Relaxed structures: PbZnSiS4

Hydrostatic pressure was applied to PbZnSiS4. The atoms and the lattice relaxed at each pressure.

PbZnSiS4 (R3m), at 1.5 GPa, relaxed in PBE+D3(BJ) (VASP):
{"group": "R3m", "cell": {"a": 3.513, "c": 41.641}, "sites": [["Pb", "3a", 0, 0, 0.0606], ["S", "3a", 0, 0, 0.1476], ["S", "3a", 0, 0, 0.5411], ["S", "3a", 0, 0, 0.6876], ["S", "3a", 0, 0, 0.9547], ["Si", "3a", 0, 0, 0.8438], ["Zn", "3a", 0, 0, 0.5993]]}

PbZnSiS4 (R3m), at 3 GPa, relaxed in PBE+D3(BJ) (VASP):
{"group": "R3m", "cell": {"a": 3.485, "c": 40.901}, "sites": [["Pb", "3a", 0, 0, 0.9389], ["S", "3a", 0, 0, 0.044], ["S", "3a", 0, 0, 0.3129], ["S", "3a", 0, 0, 0.4589], ["S", "3a", 0, 0, 0.8535], ["Si", "3a", 0, 0, 0.1567], ["Zn", "3a", 0, 0, 0.4005]]}

PbZnSiS4 (R3m), at 4.5 GPa, relaxed in PBE+D3(BJ) (VASP):
{"group": "R3m", "cell": {"a": 3.459, "c": 40.359}, "sites": [["Pb", "3a", 0, 0, 0.9385], ["S", "3a", 0, 0, 0.0431], ["S", "3a", 0, 0, 0.3133], ["S", "3a", 0, 0, 0.4589], ["S", "3a", 0, 0, 0.8542], ["Si", "3a", 0, 0, 0.157], ["Zn", "3a", 0, 0, 0.4004]]}

PbZnSiS4 (R3m), at 6 GPa, relaxed in PBE+D3(BJ) (VASP):
{"group": "R3m", "cell": {"a": 3.435, "c": 39.927}, "sites": [["Pb", "3a", 0, 0, 0.0618], ["S", "3a", 0, 0, 0.1452], ["S", "3a", 0, 0, 0.5411], ["S", "3a", 0, 0, 0.6863], ["S", "3a", 0, 0, 0.9578], ["Si", "3a", 0, 0, 0.8427], ["Zn", "3a", 0, 0, 0.5997]]}
